Computed properties of Zr6RuC (P-1)

This crystal was derived from Zr6RuO (P-1) by replacing O by C.

How was it computed?
The geometry is from r2SCAN (500 eV cutoff) under symmetry constraints. Values from the hybrid HSE06 and PBEsol follow a separate relaxation.

Computing times, on virtual CPUs of a shared AMD EPYC server
Method | k-points | One run
r2SCAN | 9×7×8 | 3.3 min on 2 CPUs
PBEsol | 9×7×8 | 2.6 min on 1 CPU
r2SCAN (second run) | 9×7×8 | 1.9 min on 2 CPUs
HSE06 | 7×6×7 | 1.7 min on 8 CPUs
One run is the wall time to compute the 8-atom cell from scratch, at fixed geometry with those k-points, plus any analysis of its bands, orbitals and charges, which differs between methods.

The formation energy's elemental references include diamond-cubic C. HSE06 tends to make a metal's bands too wide and its moments too large, so a GGA is often nearer to measurement. The density of states is a broadened average over interpolated bands, and can be 20% or more from the value at the Fermi level itself.

Where are the atoms?
The crystal is triclinic (P-1). Its primitive cell in POSCAR format:
Zr6RuC
1.0
5.1315 -0.0873 -0.0123
-0.0671 5.8045 -0.005
2.3462 0.7698 5.316
C Zr Ru
1 6 1
Direct
0.5 0.5 0.5
0.1125 0.6389 0.7656
0.8875 0.3611 0.2344
0.2535 0.173 0.492
0.7465 0.827 0.508
0.4401 0.7146 0.1625
0.5599 0.2854 0.8375
0 0 0

What is known of its stability?
At 0 K, PBEsol finds no imaginary vibration at the zone centre.

What does the calculation predict?
Formation energy (eV/atom): r2SCAN gives −0.370, HSE06 gives −0.395, PBEsol gives −0.313
Volume per atom (Å³): r2SCAN gives 19.81, HSE06 gives 19.71, PBEsol gives 19.10
Bulk modulus (GPa): PBEsol gives 119
Density of states at E_F (states/eV per atom): r2SCAN gives 0.63, HSE06 gives 0.43, PBEsol gives 0.76
Shear modulus (GPa): PBEsol gives 54
Debye temperature from elasticity (K): PBEsol gives 342

It has no band gap in r2SCAN, and the states at the Fermi level are mainly Zr d. It has none in HSE06 either. The machine-learned potential MACE-MPA-0 disagrees on the shear modulus, giving 37 GPa.